Computed properties of SrBeS4 (P21/c)

This crystal was modelled from MgBeTe4 (P21/c; itself made from MgO2 by substitution) by replacing Te by S, then replacing Mg by Sr.

Structure relaxed by PBE in the program Quantum ESPRESSO. Also run on that structure: the hybrid HSE06@PBE (GPAW). Relaxed separately: the machine-learned potential PET-MAD-S 1.6.

Computing times, on virtual CPUs of a shared server
Method | k-points | One run
PBE (Quantum ESPRESSO) | 4×4×4 | 2.5 min on 4 CPUs
HSE06@PBE (GPAW) | 2×2×2 | not given
PET-MAD-S 1.6 | n/a | under 1 s on 1 CPU
One run is the wall time to compute the 12-atom cell from scratch, at fixed geometry with those k-points, plus any analysis of its bands, orbitals and charges, which differs between methods.

The cell's proportions changed by 73% as it relaxed. A machine-learned potential finds that this structure, once disturbed, distorts and gains at least 110 meV per atom. The formation energy's elemental references include the S8 molecule.

The crystal is monoclinic (P21/c). Its primitive cell in fractional coordinates:
a, b, c = 9.159, 5.589, 5.582 Å; α, β, γ = 90°, 101.68°, 90°
Be 0 0.5 0.5
Be 0 0 0
Sr 0.5 0.5 0
Sr 0.5 0 0.5
S 0.3792 0.0006 0.955
S 0.0139 0.8679 0.3712
S 0.9861 0.3679 0.1288
S 0.6208 0.5006 0.545
S 0.3792 0.4994 0.455
S 0.0139 0.6321 0.8712
S 0.9861 0.1321 0.6288
S 0.6208 0.9994 0.045

Sr has 8 S at 2.97 to 3.02 Å; Be has 4 S at 2.18 to 2.19 Å.

Method | Band gap (eV) | Formation energy (eV/atom) | Volume per atom (Å³) | Bulk modulus (GPa)
PBE | 0.86 | −0.771 | 23.32 | n/a
HSE06@PBE | 2.06 | n/a | n/a | n/a
PET-MAD-S 1.6 | n/a | −0.971 | 21.16 | 32

In PBE the gap is indirect; the valence edge is mainly S p; the conduction edge is mainly S p and S s.

At 0 K, PET-MAD-S 1.6 finds it unstable, with imaginary vibration at the zone centre (down to 58i cm⁻¹).